Relaxed structures: LaSc2In3

In LaSc2In3, one Sc atom in 8 was replaced by Ti, Mn or Ta. All runs used one cell of 24 atoms, in which the atoms and the lattice relaxed.

LaSc2In3 (P4/mmm), relaxed in PBEsol:
{"group": "P4/mmm", "cell": {"a": 3.592, "c": 11.189}, "sites": [["In", "1d", 0.5, 0.5, 0.5], ["In", "2h", 0.5, 0.5, 0.1977], ["La", "1a", 0, 0, 0], ["Sc", "2g", 0, 0, 0.3484]]}

LaSc2In3 (P4/mmm), relaxed in r2SCAN:
{"group": "P4/mmm", "cell": {"a": 3.643, "c": 11.295}, "sites": [["In", "1d", 0.5, 0.5, 0.5], ["In", "2h", 0.5, 0.5, 0.199], ["La", "1a", 0, 0, 0], ["Sc", "2g", 0, 0, 0.349]]}

LaSc2In3 (P4/mmm), relaxed in HSE06:
{"group": "P4/mmm", "cell": {"a": 3.648, "c": 11.284}, "sites": [["In", "1d", 0.5, 0.5, 0.5], ["In", "2h", 0.5, 0.5, 0.1981], ["La", "1a", 0, 0, 0], ["Sc", "2g", 0, 0, 0.3486]]}

Ti substituting for Sc in LaSc2In3 (P4/mmm), 1 in 8, relaxed in PBEsol:
{"group": "I4mm", "cell": {"a": 7.137, "c": 22.377}, "sites": [["In", "8c", 0.2324, 0.2324, 0.1005], ["In", "8c", 0.2398, 0.2398, 0.4012], ["In", "8c", 0.2456, 0.2456, 0.7486], ["La", "2a", 0, 0, 0.5068], ["La", "2a", 0, 0, 0.9945], ["La", "4b", 0, 0.5, 0.0004], ["Sc", "2a", 0, 0, 0.3196], ["Sc", "2a", 0, 0, 0.667], ["Sc", "2a", 0, 0, 0.8288], ["Sc", "4b", 0, 0.5, 0.174], ["Sc", "4b", 0, 0.5, 0.3258], ["Ti", "2a", 0, 0, 0.1823]]}

Ti substituting for Sc in LaSc2In3 (P4/mmm), 1 in 8, relaxed in r2SCAN:
{"group": "I4mm", "cell": {"a": 7.237, "c": 22.588}, "sites": [["In", "8c", 0.2322, 0.2322, 0.1011], ["In", "8c", 0.2403, 0.2403, 0.4005], ["In", "8c", 0.2462, 0.2462, 0.7485], ["La", "2a", 0, 0, 0.5067], ["La", "2a", 0, 0, 0.9945], ["La", "4b", 0, 0.5, 0.0004], ["Sc", "2a", 0, 0, 0.3194], ["Sc", "2a", 0, 0, 0.6675], ["Sc", "2a", 0, 0, 0.828], ["Sc", "4b", 0, 0.5, 0.1743], ["Sc", "4b", 0, 0.5, 0.3255], ["Ti", "2a", 0, 0, 0.1827]]}

Ti substituting for Sc in LaSc2In3 (P4/mmm), 1 in 8, relaxed in HSE06:
{"group": "I4mm", "cell": {"a": 7.248, "c": 22.552}, "sites": [["In", "8c", 0.2314, 0.2314, 0.1008], ["In", "8c", 0.2387, 0.2387, 0.4009], ["In", "8c", 0.2451, 0.2451, 0.7485], ["La", "2a", 0, 0, 0.5069], ["La", "2a", 0, 0, 0.9945], ["La", "4b", 0, 0.5, 0.0005], ["Sc", "2a", 0, 0, 0.3182], ["Sc", "2a", 0, 0, 0.6665], ["Sc", "2a", 0, 0, 0.8294], ["Sc", "4b", 0, 0.5, 0.174], ["Sc", "4b", 0, 0.5, 0.3257], ["Ti", "2a", 0, 0, 0.1834]]}

Mn substituting for Sc in LaSc2In3 (P4/mmm), 1 in 8, spin-polarized, relaxed in PBEsol:
{"group": "I4mm", "cell": {"a": 7.113, "c": 22.45}, "sites": [["In", "8c", 0.2276, 0.2276, 0.1016], ["In", "8c", 0.2394, 0.2394, 0.4016], ["In", "8c", 0.2493, 0.2493, 0.2469], ["La", "2a", 0, 0, 0.5081], ["La", "2a", 0, 0, 0.9925], ["La", "4b", 0, 0.5, 0.0016], ["Mn", "2a", 0, 0, 0.1825], ["Sc", "2a", 0, 0, 0.3201], ["Sc", "2a", 0, 0, 0.6677], ["Sc", "2a", 0, 0, 0.8259], ["Sc", "4b", 0, 0.5, 0.1743], ["Sc", "4b", 0, 0.5, 0.3254]]}

Mn substituting for Sc in LaSc2In3 (P4/mmm), 1 in 8, spin-polarized, relaxed in r2SCAN (doubtful):
{"group": "I4mm", "cell": {"a": 7.239, "c": 22.636}, "sites": [["In", "8c", 0.229, 0.229, 0.1016], ["In", "8c", 0.2378, 0.2378, 0.4009], ["In", "8c", 0.2492, 0.2492, 0.2475], ["La", "2a", 0, 0, 0.5095], ["La", "2a", 0, 0, 0.9903], ["La", "4b", 0, 0.5, 0.0015], ["Mn", "2a", 0, 0, 0.1811], ["Sc", "2a", 0, 0, 0.3201], ["Sc", "2a", 0, 0, 0.6708], ["Sc", "2a", 0, 0, 0.8252], ["Sc", "4b", 0, 0.5, 0.175], ["Sc", "4b", 0, 0.5, 0.3251]]}

Mn substituting for Sc in LaSc2In3 (P4/mmm), 1 in 8, spin-polarized, relaxed in HSE06 (doubtful):
{"group": "I4mm", "cell": {"a": 7.276, "c": 22.553}, "sites": [["In", "8c", 0.234, 0.234, 0.1006], ["In", "8c", 0.2405, 0.2405, 0.4011], ["In", "8c", 0.2486, 0.2486, 0.2481], ["La", "2a", 0, 0, 0.5085], ["La", "2a", 0, 0, 0.9922], ["La", "4b", 0, 0.5, 0.001], ["Mn", "2a", 0, 0, 0.1783], ["Sc", "2a", 0, 0, 0.3219], ["Sc", "2a", 0, 0, 0.6724], ["Sc", "2a", 0, 0, 0.8251], ["Sc", "4b", 0, 0.5, 0.1751], ["Sc", "4b", 0, 0.5, 0.3249]]}

Ta substituting for Sc in LaSc2In3 (P4/mmm), 1 in 8, relaxed in PBEsol:
{"group": "I4mm", "cell": {"a": 7.114, "c": 22.511}, "sites": [["In", "8c", 0.23, 0.23, 0.1002], ["In", "8c", 0.2371, 0.2371, 0.4011], ["In", "8c", 0.2418, 0.2418, 0.749], ["La", "2a", 0, 0, 0.5078], ["La", "2a", 0, 0, 0.993], ["La", "4b", 0, 0.5, 0], ["Sc", "2a", 0, 0, 0.3168], ["Sc", "2a", 0, 0, 0.665], ["Sc", "2a", 0, 0, 0.8304], ["Sc", "4b", 0, 0.5, 0.174], ["Sc", "4b", 0, 0.5, 0.3263], ["Ta", "2a", 0, 0, 0.1851]]}

Ta substituting for Sc in LaSc2In3 (P4/mmm), 1 in 8, relaxed in r2SCAN:
{"group": "I4mm", "cell": {"a": 7.199, "c": 22.801}, "sites": [["In", "8c", 0.2275, 0.2275, 0.101], ["In", "8c", 0.2359, 0.2359, 0.4006], ["In", "8c", 0.2414, 0.2414, 0.7488], ["La", "2a", 0, 0, 0.5087], ["La", "2a", 0, 0, 0.9916], ["La", "4b", 0, 0.5, 0.0001], ["Sc", "2a", 0, 0, 0.3158], ["Sc", "2a", 0, 0, 0.6646], ["Sc", "2a", 0, 0, 0.8302], ["Sc", "4b", 0, 0.5, 0.1742], ["Sc", "4b", 0, 0.5, 0.3261], ["Ta", "2a", 0, 0, 0.1868]]}

Ta substituting for Sc in LaSc2In3 (P4/mmm), 1 in 8, relaxed in HSE06:
{"group": "I4mm", "cell": {"a": 7.151, "c": 23.136}, "sites": [["In", "8c", 0.2204, 0.2204, 0.1005], ["In", "8c", 0.2297, 0.2297, 0.4015], ["In", "8c", 0.2366, 0.2366, 0.7486], ["La", "2a", 0, 0, 0.5119], ["La", "2a", 0, 0, 0.9861], ["La", "4b", 0, 0.5, 0.0003], ["Sc", "2a", 0, 0, 0.3142], ["Sc", "2a", 0, 0, 0.6609], ["Sc", "2a", 0, 0, 0.8333], ["Sc", "4b", 0, 0.5, 0.1734], ["Sc", "4b", 0, 0.5, 0.3265], ["Ta", "2a", 0, 0, 0.191]]}
